Relaxed structures: VC

Films of VC with (001) faces were cut to different thicknesses. Each has the bulk's composition, and bare surfaces. The in-plane lattice was held at the bulk's, and all atoms relaxed.

The (001) surface of VC (Fm-3m), 4.1 Å film, relaxed in PBEsol (GPAW):
4
Lattice="2.9197 0 0 0 2.9197 0 0 0 15.0579" pbc="T T F"
C 0 0 6.463
V 1.46 1.46 6.6
V 0 0 8.458
C 1.46 1.46 8.595

The (001) surface of VC (Fm-3m), 8.2 Å film, relaxed in PBEsol (GPAW):
8
Lattice="2.9197 0 0 0 2.9197 0 0 0 19.1738" pbc="T T F"
C 0 0 6.445
V 1.46 1.46 6.613
C 1.46 1.46 8.525
V 0 0 8.602
C 0 0 10.648
V 1.46 1.46 10.572
V 0 0 12.56
C 1.46 1.46 12.729

The (001) surface of VC (Fm-3m), 12.3 Å film, relaxed in PBEsol (GPAW):
12
Lattice="2.9197 0 0 0 2.9197 0 0 0 23.2897" pbc="T T F"
C 0 0 6.426
V 1.46 1.46 6.605
C 1.46 1.46 8.526
V 0 0 8.576
C 0 0 10.625
V 1.46 1.46 10.58
V 0 0 12.709
C 1.46 1.46 12.665
V 1.46 1.46 14.714
C 0 0 14.763
V 0 0 16.685
C 1.46 1.46 16.863

The (001) surface of VC (Fm-3m), 16.5 Å film, relaxed in PBEsol (GPAW):
16
Lattice="2.9197 0 0 0 2.9197 0 0 0 27.4056" pbc="T T F"
C 0 0 6.422
V 1.46 1.46 6.598
C 1.46 1.46 8.521
V 0 0 8.578
C 0 0 10.612
V 1.46 1.46 10.595
V 0 0 12.675
C 1.46 1.46 12.663
C 0 0 14.742
V 1.46 1.46 14.73
V 0 0 16.81
C 1.46 1.46 16.793
V 1.46 1.46 18.828
C 0 0 18.885
V 0 0 20.808
C 1.46 1.46 20.984
